Orthorhombic Cd4S2SeTe from first principles

Cd4S2SeTe was built from Pb4S2SeTe (Pmmm; itself made from Pb2STe by substitution) by replacing Pb by Cd.

VASP relaxed the cell in r2SCAN, with PBE PAW potentials (S, Se, Cd, Te), a 500 eV cutoff, Gaussian smearing of 0.1 eV. A copy was also relaxed with PBEsol (VASP) and the machine-learned potential SevenNet-0.

Computing times, on virtual CPUs of a shared server
Method | k-points | One run
r2SCAN (VASP) | 9×6×4 | 4.8 min on 2 CPUs
PBEsol (VASP) | 9×6×4 | 3.4 min on 1 CPU
SevenNet-0 | n/a | under 1 s on 1 CPU
One run is the wall time to compute the 8-atom cell from scratch, at fixed geometry with those k-points, plus any analysis of its bands, orbitals and charges, which differs between methods.

A machine-learned potential finds that this structure, once disturbed, distorts and gains at least 185 meV per atom. The density of states is a broadened average over interpolated bands, and can be 20% or more from the value at the Fermi level itself. In a related crystal, the density of states at E_F still moved on a denser k-mesh. The formation energy's elemental references include the S8 molecule.

Orthorhombic, Pmmm (No. 47), with a = 4.023 Å, b = 5.691 Å, c = 8.079 Å
S 2r (0, 1/2, 0.242)
Se 1b (1/2, 0, 0)
Te 1d (1/2, 0, 1/2)
Cd 2q (0, 0, 0.235), 1f (1/2, 1/2, 0), 1h (1/2, 1/2, 1/2)

At 0 K, SevenNet-0 finds it unstable, with imaginary vibration at the zone centre (down to 77i cm⁻¹).

Property | Method and value
Formation energy (eV/atom) | r2SCAN gives −0.557, PBEsol gives −0.393, SevenNet-0 gives −0.407
Volume per atom (Å³) | r2SCAN gives 23.12, PBEsol gives 22.38, SevenNet-0 gives 23.76
Density of states at E_F (states/eV per atom) | r2SCAN gives 0.08, PBEsol gives 0.16

It has no band gap in r2SCAN.